Relaxed structures: CoB2O4

The amount of Ga in CoB2O4 was varied, by putting it in place of one Co atom in cells of 56 and 28 atoms. In each cell the atoms and the lattice relaxed.

CoB2O4 (C2/c), spin-polarized, not the ground state, relaxed in PBEsol:
{"group": "C2/c", "cell": {"a": 9.362, "b": 5.475, "c": 4.379, "beta": 107.56}, "sites": [["B", "8f", 0.1824, 0.3941, 0.8697], ["Co", "4e", 0, 0.1231, 0.25], ["O", "8f", 0.1349, 0.4052, 0.527], ["O", "8f", 0.1472, 0.1491, 0.9866]]}

Ga substituting for Co in CoB2O4 (C2/c), 12.5% Ga, spin-polarized, not the ground state, relaxed in r2SCAN:
{"group": "C2", "cell": {"a": 8.812, "b": 11.085, "c": 9.362, "beta": 108.08}, "sites": [["B", "4c", 0.0594, 0.8203, 0.6811], ["B", "4c", 0.0603, 0.5718, 0.1847], ["B", "4c", 0.0609, 0.0724, 0.1839], ["B", "4c", 0.0623, 0.3224, 0.6873], ["B", "4c", 0.1851, 0.9299, 0.3157], ["B", "4c", 0.1881, 0.6771, 0.8138], ["B", "4c", 0.1892, 0.1788, 0.8164], ["B", "4c", 0.1895, 0.4271, 0.3169], ["Co", "2a", 0, 0.3094, 0], ["Co", "2a", 0, 0.8061, 0], ["Co", "2b", 0, 0.0598, 0.5], ["Co", "4c", 0.2374, 0.1948, 0.4981], ["Co", "4c", 0.2491, 0.4427, 0.0019], ["Ga", "2b", 0, 0.548, 0.5], ["O", "4c", 0.1073, 0.3304, 0.3615], ["O", "4c", 0.1094, 0.5789, 0.8615], ["O", "4c", 0.1101, 0.0811, 0.864], ["O", "4c", 0.1114, 0.8301, 0.3649], ["O", "4c", 0.1122, 0.6948, 0.6392], ["O", "4c", 0.1157, 0.9506, 0.1472], ["O", "4c", 0.1163, 0.2029, 0.6485], ["O", "4c", 0.1178, 0.4523, 0.1502], ["O", "4c", 0.1318, 0.5484, 0.3614], ["O", "4c", 0.132, 0.7972, 0.8481], ["O", "4c", 0.1324, 0.0502, 0.3535], ["O", "4c", 0.1366, 0.3017, 0.8546], ["O", "4c", 0.1391, 0.4238, 0.6344], ["O", "4c", 0.1399, 0.6699, 0.1394], ["O", "4c", 0.1406, 0.9181, 0.635], ["O", "4c", 0.1414, 0.1708, 0.1391]]}

Ga substituting for Co in CoB2O4 (C2/c), 12.5% Ga, spin-polarized, not the ground state, relaxed in PBEsol:
{"group": "C2", "cell": {"a": 8.784, "b": 10.956, "c": 9.367, "beta": 107.83}, "sites": [["B", "4c", 0.0573, 0.8204, 0.6797], ["B", "4c", 0.0595, 0.322, 0.6859], ["B", "4c", 0.0599, 0.5721, 0.1824], ["B", "4c", 0.0603, 0.0727, 0.1825], ["B", "4c", 0.1877, 0.9294, 0.3173], ["B", "4c", 0.1886, 0.6768, 0.8157], ["B", "4c", 0.19, 0.1783, 0.8185], ["B", "4c", 0.1917, 0.4276, 0.3176], ["Co", "2a", 0, 0.3144, 0], ["Co", "2a", 0, 0.8135, 0], ["Co", "2b", 0, 0.0648, 0.5], ["Co", "4c", 0.2373, 0.191, 0.4993], ["Co", "4c", 0.2484, 0.9364, 0.9979], ["Ga", "2b", 0, 0.5521, 0.5], ["O", "4c", 0.1105, 0.3288, 0.3633], ["O", "4c", 0.1107, 0.5769, 0.8642], ["O", "4c", 0.111, 0.0787, 0.8662], ["O", "4c", 0.1131, 0.695, 0.6414], ["O", "4c", 0.114, 0.8282, 0.3665], ["O", "4c", 0.1167, 0.2013, 0.6498], ["O", "4c", 0.1188, 0.9498, 0.1483], ["O", "4c", 0.1203, 0.4511, 0.1496], ["O", "4c", 0.1298, 0.7986, 0.8482], ["O", "4c", 0.1315, 0.0511, 0.3527], ["O", "4c", 0.1316, 0.5494, 0.3579], ["O", "4c", 0.133, 0.3021, 0.8539], ["O", "4c", 0.137, 0.4244, 0.6332], ["O", "4c", 0.1374, 0.9204, 0.6334], ["O", "4c", 0.1388, 0.6721, 0.1363], ["O", "4c", 0.1403, 0.1727, 0.137]]}

Ga substituting for Co in CoB2O4 (C2/c), 25% Ga, spin-polarized, not the ground state, relaxed in r2SCAN:
{"group": "C2", "cell": {"a": 10.718, "b": 5.524, "c": 8.813, "beta": 123.78}, "sites": [["B", "4c", 0.1803, 0.3886, 0.6223], ["B", "4c", 0.1818, 0.604, 0.87], ["B", "4c", 0.1866, 0.3973, 0.1256], ["B", "4c", 0.1866, 0.609, 0.3735], ["Co", "2a", 0, 0.876, 0], ["Co", "4c", 0.0012, 0.1359, 0.2354], ["Ga", "2b", 0, 0.8486, 0.5], ["O", "4c", 0.1326, 0.4062, 0.7437], ["O", "4c", 0.1336, 0.5948, 0.4951], ["O", "4c", 0.1364, 0.8475, 0.7673], ["O", "4c", 0.1401, 0.5914, 0.9982], ["O", "4c", 0.1403, 0.1438, 0.5246], ["O", "4c", 0.1408, 0.4139, 0.249], ["O", "4c", 0.1533, 0.1554, 0.0385], ["O", "4c", 0.1542, 0.85, 0.2865]]}

Ga substituting for Co in CoB2O4 (C2/c), 25% Ga, spin-polarized, not the ground state, relaxed in PBEsol:
{"group": "C2", "cell": {"a": 10.702, "b": 5.493, "c": 8.797, "beta": 123.63}, "sites": [["B", "4c", 0.1802, 0.3895, 0.1233], ["B", "4c", 0.1814, 0.6043, 0.3711], ["B", "4c", 0.1851, 0.3965, 0.6252], ["B", "4c", 0.1852, 0.6082, 0.873], ["Co", "2b", 0, 0.8802, 0.5], ["Co", "4c", 0.0009, 0.1312, 0.7367], ["Ga", "2a", 0, 0.8548, 0], ["O", "4c", 0.1318, 0.405, 0.2445], ["O", "4c", 0.133, 0.5963, 0.9956], ["O", "4c", 0.1378, 0.5939, 0.4983], ["O", "4c", 0.1387, 0.4104, 0.749], ["O", "4c", 0.1393, 0.8487, 0.2702], ["O", "4c", 0.1421, 0.1443, 0.0262], ["O", "4c", 0.1524, 0.1531, 0.5365], ["O", "4c", 0.1531, 0.8511, 0.7846]]}
